Relaxed structures: CrRhNi6

In CrRhNi6, one Ni atom in 18 (site 1 of 2) was replaced by Pd or Au. All runs used one cell of 24 atoms, in which the atoms and the lattice relaxed.

CrRhNi6 (P-6m2), spin-polarized, relaxed in PBEsol:
{"group": "P-6m2", "cell": {"a": 4.988, "c": 4.065}, "sites": [["Cr", "1a", 0, 0, 0], ["Ni", "3j", 0.0036, 0.5018, 0], ["Ni", "3k", 0.1668, 0.3335, 0.5], ["Rh", "1f", "2/3", "1/3", 0.5]]}

Pd substituting for Ni (site 1 of 2) in CrRhNi6 (P-6m2), 1 in 18, spin-polarized, relaxed in PBEsol:
24
Lattice="2.51 4.3475 -4.0995 2.5011 -4.3409 -4.098 -5.0098 -0.0045 -4.098" pbc="T T T"
Ni 1.251 0.715 -10.204
Pd -1.219 -2.192 -8.196
Cr 0.03 0.044 -8.191
Ni 2.518 0.027 -8.203
Ni -1.264 2.151 -8.191
Ni 1.275 2.17 -8.185
Rh 2.482 -1.424 -6.193
Ni -2.493 2.904 -6.19
Ni 2.499 2.898 -6.151
Ni 1.242 -3.605 -6.146
Rh -2.535 -1.44 -6.102
Ni 0.003 -1.426 -6.101
Ni -1.266 0.724 -6.149
Ni 1.25 0.735 -6.145
Ni 3.755 0.732 -6.148
Rh 0.004 2.897 -6.148
Ni 1.218 -2.167 -4.092
Ni -2.466 -0.025 -4.085
Cr 0.002 0 -4.098
Ni 2.486 0.03 -4.105
Ni -1.21 2.15 -4.112
Ni 1.269 2.159 -4.112
Cr 2.488 4.301 -4.105
Ni 1.237 0.712 -2.096

Au substituting for Ni (site 1 of 2) in CrRhNi6 (P-6m2), 1 in 18, spin-polarized, relaxed in PBEsol:
24
Lattice="2.5197 4.3643 -4.1178 2.5031 -4.3532 -4.1163 -5.0216 -0.0089 -4.1163" pbc="T T T"
Ni 1.25 0.713 -10.233
Au -1.208 -2.21 -8.233
Ni 2.522 0.032 -8.244
Cr 0.046 0.082 -8.22
Ni -1.268 2.156 -8.224
Ni 1.285 2.18 -8.215
Ni 1.238 -3.614 -6.173
Rh 2.475 -1.415 -6.239
Ni -1.272 0.727 -6.177
Ni 1.253 0.743 -6.167
Ni 3.76 0.74 -6.176
Ni -2.494 2.918 -6.235
Rh 0.007 2.906 -6.176
Ni 2.504 2.909 -6.185
Rh -2.558 -1.443 -6.11
Ni 0 -1.42 -6.105
Ni 1.214 -2.175 -4.11
Ni -2.452 -0.046 -4.097
Cr 0.006 -0.002 -4.117
Ni 2.492 0.037 -4.124
Ni -1.185 2.148 -4.136
Ni 1.276 2.163 -4.136
Cr 2.473 4.285 -4.132
Ni 1.231 0.711 -2.129
